Computed properties of In2Mg2O5 (P-3m1)

In2Mg2O5 was modelled from Sc2Zn2O5 (P-3m1; itself made from Ge2Sb2Te5 by substitution) by replacing Sc by In, then replacing Zn by Mg.

The geometry is from r2SCAN+rVV10 (VASP, 520 eV cutoff) under symmetry constraints. Single-point runs followed with the hybrid HSE06 (VASP). Values from rev-vdW-DF2 (VASP) follow a separate relaxation.

Computing times, on virtual CPUs of a shared AMD EPYC server
Method | k-points | One run
r2SCAN+rVV10 (VASP) | 11×11×3 | 2.9 min on 4 CPUs
rev-vdW-DF2 (VASP) | 11×11×3 | 1.9 min on 1 CPU
TM (VASP) | 11×11×3 | 33 min on 2 CPUs
HSE06 (VASP) | 6×6×2 | 8.7 min on 16 CPUs
RPA@r2SCAN (VASP) | n/a | 34 min on 16 CPUs
One run is the wall time to compute the 9-atom cell from scratch, at fixed geometry with those k-points, plus any analysis of its bands, orbitals and charges, which differs between methods. The RPA's time for a cell covers about twenty starts of its program, on the primitive cell and several k-meshes, which count as one run.

The crystal is trigonal (P-3m1). Its primitive cell in fractional coordinates:
a, b, c = 3.199, 3.199, 11.87 Å; α, β, γ = 90°, 90°, 120°
O 0 0 0
O 0.6667 0.3333 0.8054
O 0.3333 0.6667 0.1946
O 0.3333 0.6667 0.6039
O 0.6667 0.3333 0.3961
In 0 0 0.6766
In 0 0 0.3234
Mg 0.3333 0.6667 0.901
Mg 0.6667 0.3333 0.099

Mg has 6 O at 2.17 to 2.19 Å; In has 6 O at 2.04 to 2.40 Å.

The RPA's numerical error is about 5 meV per atom in a crystal with a clear gap and 15 in one without, or at times three times that, so it doesn't resolve smaller differences. In RPA@r2SCAN (VASP), at the r2SCAN+rVV10 geometry, this crystal's formation energy from the elements is −2.204 eV/atom.

Property | r2SCAN+rVV10 | HSE06 | rev-vdW-DF2
Band gap (eV) | 2.59 | 3.57 | 1.92
Formation energy (eV/atom) | −2.239 | n/a | −2.104
Volume per atom (Å³) | 11.69 | n/a | 12.00
Harmonic-mean electron mass (m_e) | 0.283 | n/a | 0.259
Harmonic-mean hole mass (m_e) | 1.22 | n/a | n/a

In r2SCAN+rVV10 the gap is nearly direct; the valence edge is mainly O p; the conduction edge is mainly In s and O s. Local-orbital LDA in the program SIESTA disagrees on the harmonic-mean hole mass, giving 0.76 m_e.